Relaxed structures: AuCu4

One point defect at a time was put into AuCu4: Cu vacancy (next to 1 Au and 11 Cu); Au-on-Cu antisite (next to 1 Au and 11 Cu); Cu vacancy (next to 4 Au and 8 Cu). The perfect cell has 35 atoms. Its lattice was held, and the atoms relaxed.

AuCu4 (Immm), relaxed in PBEsol:
{"group": "Immm", "cell": {"a": 2.661, "b": 3.527, "c": 13.375}, "sites": [["Au", "2a", 0, 0, 0], ["Cu", "4i", 0, 0, 0.2031], ["Cu", "4i", 0, 0, 0.3887]]}

A neutral Cu vacancy (next to 1 Au and 11 Cu) in AuCu4 (Immm), 35-atom cell, relaxed in r2SCAN:
34
Lattice="-2.6739 7.0774 0 -4.0109 -1.7694 -6.7398 -4.0109 -1.7694 6.7398" pbc="T T T"
Cu -5.348 0 -5.226
Cu -5.35 3.533 -5.236
Cu -6.71 1.761 -4.003
Cu -4.032 1.766 -3.996
Cu -6.659 5.317 -4.003
Cu -5.348 0 -2.742
Cu -2.66 0.013 -2.746
Cu -8.022 3.545 -2.739
Cu -5.347 3.532 -2.739
Cu -6.692 -1.764 -1.518
Cu -6.693 1.769 -1.504
Cu -4.004 1.764 -1.518
Cu -6.677 5.309 -1.504
Cu -4.016 5.313 -1.513
Au -8.019 -0.014 0.008
Au -5.348 0 0.017
Au -2.677 0.014 0.008
Au -5.349 3.526 0.01
Au -2.674 3.532 -0.012
Au -8.021 3.552 0.01
Cu -6.66 -1.738 1.534
Cu -4.023 -1.73 1.528
Cu -6.673 1.73 1.528
Cu -4.036 1.738 1.534
Cu -4.009 5.314 1.504
Cu -2.653 0.003 2.744
Cu -8.006 3.539 2.735
Cu -5.363 3.538 2.735
Cu -4.019 -1.751 3.989
Cu -6.677 1.751 3.989
Cu -4.025 1.756 3.994
Cu -5.348 0 5.182
Cu -5.343 3.534 5.226
Au -4.011 -1.762 6.727

A neutral Cu vacancy (next to 1 Au and 11 Cu) in AuCu4 (Immm), 35-atom cell, relaxed in PBEsol:
34
Lattice="-2.6609 7.0541 0 -3.9913 -1.7635 -6.6873 -3.9913 -1.7635 6.6873" pbc="T T T"
Cu -5.322 0 -5.195
Cu -5.324 3.521 -5.206
Cu -6.677 1.755 -3.975
Cu -4.011 1.76 -3.968
Cu -6.627 5.299 -3.975
Cu -5.322 0 -2.717
Cu -2.645 0.014 -2.723
Cu -7.983 3.533 -2.715
Cu -5.321 3.521 -2.715
Cu -6.656 -1.758 -1.495
Cu -6.66 1.762 -1.482
Cu -3.987 1.758 -1.495
Cu -6.644 5.292 -1.482
Cu -3.994 5.295 -1.49
Au -7.981 -0.014 0.005
Au -5.322 0 0.017
Au -2.663 0.014 0.005
Au -7.981 3.538 0.01
Au -5.323 3.516 0.01
Au -2.662 3.517 -0.011
Cu -6.626 -1.733 1.512
Cu -4.003 -1.725 1.504
Cu -6.64 1.725 1.504
Cu -4.018 1.733 1.512
Cu -3.99 5.297 1.481
Cu -2.642 0.003 2.719
Cu -7.968 3.527 2.712
Cu -5.337 3.527 2.712
Cu -4 -1.744 3.96
Cu -6.644 1.744 3.96
Cu -4.007 1.749 3.964
Cu -5.322 0 5.153
Cu -5.319 3.523 5.197
Au -3.99 -1.753 6.676

A neutral Au-on-Cu antisite (next to 1 Au and 11 Cu) in AuCu4 (Immm), 35-atom cell, relaxed in r2SCAN:
35
Lattice="-2.6739 7.0774 0 -4.0109 -1.7694 -6.7398 -4.0109 -1.7694 6.7398" pbc="T T T"
Cu -5.348 0 -5.248
Cu -5.346 3.553 -5.228
Cu -6.667 1.783 -4.002
Cu -4.053 1.776 -4
Cu -6.703 5.294 -4.002
Cu -5.348 0 -2.75
Cu -2.73 -0.043 -2.715
Cu -8.02 3.526 -2.742
Cu -5.35 3.551 -2.742
Cu -6.695 -1.782 -1.51
Cu -6.673 1.79 -1.512
Cu -4 1.782 -1.51
Cu -6.697 5.288 -1.512
Cu -4.03 5.313 -1.503
Au -5.348 0 -0.068
Au -8.014 0.017 0.005
Au -2.682 -0.017 0.005
Au -8.027 3.547 -0.008
Au -5.343 3.53 -0.008
Au -2.668 3.567 0
Au -2.68 7.049 0
Cu -6.735 -1.803 1.478
Cu -6.722 1.816 1.487
Cu -3.961 1.803 1.478
Cu -6.647 5.261 1.487
Cu -4.012 5.294 1.512
Cu -2.632 -0.007 2.74
Cu -5.328 3.521 2.74
Cu -8.042 3.556 2.74
Au -5.348 0 2.76
Cu -6.728 1.827 4.023
Cu -3.955 1.812 4.024
Cu -6.642 5.251 4.023
Cu -5.329 3.533 5.236
Cu -5.348 0 5.319

A neutral Au-on-Cu antisite (next to 1 Au and 11 Cu) in AuCu4 (Immm), 35-atom cell, relaxed in PBEsol:
35
Lattice="-2.6609 7.0541 0 -3.9913 -1.7635 -6.6873 -3.9913 -1.7635 6.6873" pbc="T T T"
Cu -5.322 0 -5.217
Cu -5.319 3.54 -5.196
Cu -6.635 1.776 -3.973
Cu -4.03 1.77 -3.971
Cu -6.669 5.278 -3.973
Cu -5.322 0 -2.726
Cu -2.714 -0.04 -2.692
Cu -7.981 3.515 -2.718
Cu -5.324 3.539 -2.718
Cu -6.664 -1.776 -1.487
Cu -6.64 1.783 -1.491
Cu -3.98 1.776 -1.487
Cu -6.664 5.272 -1.491
Cu -4.009 5.295 -1.483
Au -5.322 0 -0.062
Au -7.976 0.017 0.005
Au -2.668 -0.017 0.005
Au -7.988 3.534 -0.008
Au -5.316 3.52 -0.008
Au -2.655 3.556 0.001
Au -2.667 7.025 0.001
Cu -6.699 -1.794 1.456
Cu -6.686 1.807 1.466
Cu -3.945 1.794 1.456
Cu -6.618 5.247 1.466
Cu -3.994 5.277 1.492
Au -5.322 0 2.737
Cu -2.622 -0.006 2.716
Cu -8.001 3.545 2.715
Cu -5.303 3.509 2.715
Cu -6.693 1.818 3.994
Cu -3.938 1.804 3.995
Cu -6.612 5.236 3.994
Cu -5.304 3.522 5.204
Cu -5.322 0 5.285

A neutral Cu vacancy (next to 4 Au and 8 Cu) in AuCu4 (Immm), 35-atom cell, relaxed in r2SCAN:
34
Lattice="-2.6739 7.0774 0 -4.0109 -1.7694 -6.7398 -4.0109 -1.7694 6.7398" pbc="T T T"
Cu -5.353 3.527 -5.261
Cu -5.348 0 -5.222
Cu -6.691 1.773 -4.011
Cu -4.006 1.766 -3.998
Cu -6.678 5.305 -4.011
Cu -8.022 3.543 -2.75
Cu -5.347 3.535 -2.75
Cu -5.348 0 -2.74
Cu -2.655 0.016 -2.723
Cu -6.658 -1.766 -1.518
Cu -6.707 1.765 -1.509
Cu -4.038 1.766 -1.518
Cu -6.662 5.313 -1.509
Cu -3.998 5.312 -1.49
Au -8.034 -0.05 -0.035
Au -5.348 0 0.002
Au -2.662 0.05 -0.035
Au -8.023 3.548 0.008
Au -5.346 3.529 0.008
Au -2.664 3.475 -0.034
Cu -6.679 -1.759 1.524
Cu -4.003 -1.76 1.523
Cu -6.693 1.76 1.523
Cu -4.017 1.759 1.524
Cu -4.005 5.32 1.479
Cu -2.679 0.004 2.741
Cu -5.348 0 2.777
Cu -8.022 3.541 2.751
Cu -5.347 3.536 2.751
Cu -4.022 -1.747 4.017
Cu -6.674 1.747 4.017
Cu -4.03 1.753 4.017
Cu -5.361 3.534 5.249
Au -4.021 -1.706 6.705

A neutral Cu vacancy (next to 4 Au and 8 Cu) in AuCu4 (Immm), 35-atom cell, relaxed in PBEsol:
34
Lattice="-2.6609 7.0541 0 -3.9913 -1.7635 -6.6873 -3.9913 -1.7635 6.6873" pbc="T T T"
Cu -5.322 0 -5.183
Cu -5.33 3.516 -5.235
Cu -6.66 1.767 -3.981
Cu -3.988 1.761 -3.972
Cu -6.644 5.287 -3.981
Cu -5.322 0 -2.713
Cu -2.64 0.018 -2.697
Cu -7.983 3.53 -2.727
Cu -5.322 3.524 -2.727
Cu -6.624 -1.76 -1.5
Cu -6.676 1.758 -1.484
Cu -4.02 1.76 -1.5
Cu -6.628 5.296 -1.484
Cu -3.977 5.295 -1.465
Au -7.995 -0.057 -0.034
Au -5.322 0 0.003
Au -2.649 0.057 -0.034
Au -7.984 3.538 0.008
Au -5.32 3.516 0.008
Au -2.651 3.457 -0.034
Cu -6.644 -1.754 1.505
Cu -3.98 -1.753 1.497
Cu -6.663 1.753 1.497
Cu -3.999 1.754 1.505
Cu -3.983 5.302 1.452
Cu -2.665 0.002 2.715
Cu -7.982 3.528 2.727
Cu -5.323 3.526 2.727
Cu -5.322 0 2.753
Cu -4.003 -1.74 3.988
Cu -6.641 1.74 3.988
Cu -4.012 1.745 3.99
Cu -5.336 3.523 5.222
Au -4.002 -1.693 6.654
